Relaxed structures: Ta3WMo2

Films of Ta3WMo2 with (110) faces were cut to different thicknesses. Each has the bulk's composition, and bare surfaces. The in-plane lattice was held at the bulk's, and all atoms relaxed.

Ta3WMo2 (P4/mmm), relaxed in r2SCAN+rVV10:
{"group": "P4/mmm", "cell": {"a": 3.212, "c": 9.629}, "sites": [["Mo", "2h", 0.5, 0.5, 0.1665], ["Ta", "1a", 0, 0, 0], ["Ta", "2g", 0, 0, 0.3322], ["W", "1d", 0.5, 0.5, 0.5]]}

The (110) surface of Ta3WMo2 (P4/mmm), 4.5 Å film, relaxed in r2SCAN:
12
Lattice="9.6539 0 0 0 4.5542 0 0 0 15.2615" pbc="T T F"
Mo 1.612 0 6.562
W 4.827 0 6.579
Mo 8.042 0 6.562
Ta 0 2.277 6.587
Ta 3.22 2.277 6.562
Ta 6.434 2.277 6.562
Ta 0 0 8.674
Ta 3.22 0 8.699
Ta 6.434 0 8.699
Mo 1.612 2.277 8.7
W 4.827 2.277 8.682
Mo 8.042 2.277 8.7

The (110) surface of Ta3WMo2 (P4/mmm), 4.5 Å film, relaxed in PBEsol:
12
Lattice="9.6097 0 0 0 4.5231 0 0 0 15.2615" pbc="T T F"
Mo 1.602 0 6.582
W 4.805 0 6.59
Mo 8.008 0 6.582
Ta 0 2.262 6.581
Ta 3.203 2.262 6.562
Ta 6.407 2.262 6.562
Ta 0 0 8.68
Ta 3.203 0 8.7
Ta 6.407 0 8.7
Mo 1.602 2.262 8.679
W 4.805 2.262 8.672
Mo 8.008 2.262 8.679

The (110) surface of Ta3WMo2 (P4/mmm), 4.5 Å film, relaxed in r2SCAN+rVV10:
12
Lattice="9.6294 0 0 0 4.5419 0 0 0 15.2615" pbc="T T F"
Mo 1.608 0 6.561
W 4.815 0 6.579
Mo 8.022 0 6.561
Ta 0 2.271 6.585
Ta 3.212 2.271 6.56
Ta 6.418 2.271 6.56
Ta 0 0 8.676
Ta 3.212 0 8.701
Ta 6.418 0 8.701
Mo 1.608 2.271 8.701
W 4.815 2.271 8.683
Mo 8.022 2.271 8.701

The (110) surface of Ta3WMo2 (P4/mmm), 6.8 Å film, relaxed in r2SCAN:
18
Lattice="9.6539 0 0 0 4.5542 0 0 0 17.5231" pbc="T T F"
Mo 1.616 0 6.506
W 4.827 0 6.535
Mo 8.038 0 6.506
Ta 0 2.277 6.547
Ta 3.225 2.277 6.52
Ta 6.429 2.277 6.52
Ta 0 0 8.762
Ta 3.206 0 8.762
Ta 6.448 0 8.762
Mo 1.607 2.277 8.762
W 4.827 2.277 8.762
Mo 8.047 2.277 8.762
Mo 1.616 0 11.017
W 4.827 0 10.988
Mo 8.038 0 11.017
Ta 0 2.277 10.976
Ta 3.225 2.277 11.003
Ta 6.429 2.277 11.003

The (110) surface of Ta3WMo2 (P4/mmm), 6.8 Å film, relaxed in PBEsol:
18
Lattice="9.6097 0 0 0 4.5231 0 0 0 17.5231" pbc="T T F"
Mo 1.606 0 6.533
Mo 8.004 0 6.533
Ta 3.206 2.262 6.53
Ta 6.404 2.262 6.53
W 4.805 0 6.554
Ta 0 2.262 6.554
Ta 0 0 8.762
Ta 3.191 0 8.762
Ta 6.418 0 8.762
Mo 1.6 2.262 8.762
W 4.805 2.262 8.762
Mo 8.009 2.262 8.762
Mo 1.606 0 10.991
W 4.805 0 10.969
Mo 8.004 0 10.991
Ta 0 2.262 10.97
Ta 3.206 2.262 10.993
Ta 6.404 2.262 10.993

The (110) surface of Ta3WMo2 (P4/mmm), 6.8 Å film, relaxed in r2SCAN+rVV10:
18
Lattice="9.6294 0 0 0 4.5419 0 0 0 17.5231" pbc="T T F"
Mo 1.612 0 6.508
W 4.815 0 6.537
Mo 8.018 0 6.508
Ta 0 2.271 6.547
Ta 3.216 2.271 6.52
Ta 6.413 2.271 6.52
Ta 0 0 8.762
Ta 3.198 0 8.762
Ta 6.431 0 8.762
Mo 1.603 2.271 8.762
W 4.815 2.271 8.762
Mo 8.026 2.271 8.762
Mo 1.612 0 11.015
W 4.815 0 10.986
Mo 8.018 0 11.015
Ta 0 2.271 10.976
Ta 3.216 2.271 11.003
Ta 6.413 2.271 11.003

The (110) surface of Ta3WMo2 (P4/mmm), 9.0 Å film, relaxed in r2SCAN+rVV10:
24
Lattice="9.6294 0 0 0 4.5419 0 0 0 19.7846" pbc="T T F"
Mo 1.608 0 6.499
W 4.815 0 6.542
Mo 8.022 0 6.499
Ta 3.211 2.271 6.549
Ta 6.418 2.271 6.549
Ta 0 2.271 6.573
Ta 0 0 8.743
Ta 3.197 0 8.745
Ta 6.433 0 8.745
Mo 1.603 2.271 8.745
W 4.815 2.271 8.75
Mo 8.026 2.271 8.745
Mo 1.603 0 11.04
W 4.815 0 11.035
Mo 8.026 0 11.04
Ta 0 2.271 11.042
Ta 3.197 2.271 11.04
Ta 6.433 2.271 11.04
Ta 0 0 13.212
Ta 3.211 0 13.235
Ta 6.418 0 13.235
W 4.815 2.271 13.242
Mo 1.608 2.271 13.285
Mo 8.022 2.271 13.285
